Computed properties of Ga2AlInS6 (Cm)

This crystal was modelled from GaAlO3 (Cm; itself made from Ga2O3 by substitution) by replacing 50% of the Al by In in an ordered pattern, then replacing O by S.

PBE: plane-wave DFT, gave the structure
B3LYP: hybrid DFT, at the PBE geometry
SevenNet-l3i5: machine-learned potential, relaxed for itself

Computing times, on virtual CPUs of a shared Intel Xeon (Granite Rapids) server
Method | k-points | One run
PBE | 7×7×4 | 2.7 min on 1 CPU
r2SCAN | 7×7×4 | 4.1 min on 1 CPU
B3LYP | 4×4×2 | 7.4 min on 1 CPU
SevenNet-l3i5 | n/a | under 1 s on 1 CPU
One run is the wall time to compute the 10-atom cell from scratch, at fixed geometry with those k-points, plus any analysis of its bands, orbitals and charges, which differs between methods.

The formation energy's elemental references include the S8 molecule.

{"space_group": "Cm (No. 8)", "abc_angstrom": [17.783, 3.655, 7.023], "angles": [90, 101.6, 90], "sites": [["S", "2a", 0.5093, 0, 0.7884], ["S", "2a", 0.4857, 0, 0.2813], ["S", "2a", 0.836, 0, 0.4407], ["S", "2a", 0.162, 0, 0.5654], ["S", "2a", 0.1692, 0, 0.0782], ["S", "2a", 0.8388, 0, 0.8845], ["In", "2a", 0.6322, 0, 0.2991], ["Al", "2a", 0.0852, 0, 0.7862], ["Ga", "2a", 0.3725, 0, 0.6794], ["Ga", "2a", 0.9093, 0, 0.1967]]}

Al has 4 S at 2.26 to 2.28 Å; In has 5 S at 2.57 to 2.59 Å.

Band gap (eV): PBE gives 1.00, B3LYP gives 2.29
Formation energy (eV/atom): PBE gives −0.674, SevenNet-l3i5 gives −0.679
Volume per atom (Å³): PBE gives 22.36, SevenNet-l3i5 gives 22.38
Bulk modulus (GPa): SevenNet-l3i5 gives 26
Harmonic-mean electron mass (m_e): PBE gives 0.190

In PBE the gap is indirect; the valence edge is mainly S p. r2SCAN in a DFT program disagrees on the formation energy, giving −0.866 eV/atom.

At 0 K, SevenNet-l3i5 finds no imaginary vibration in a supercell of 20 atoms.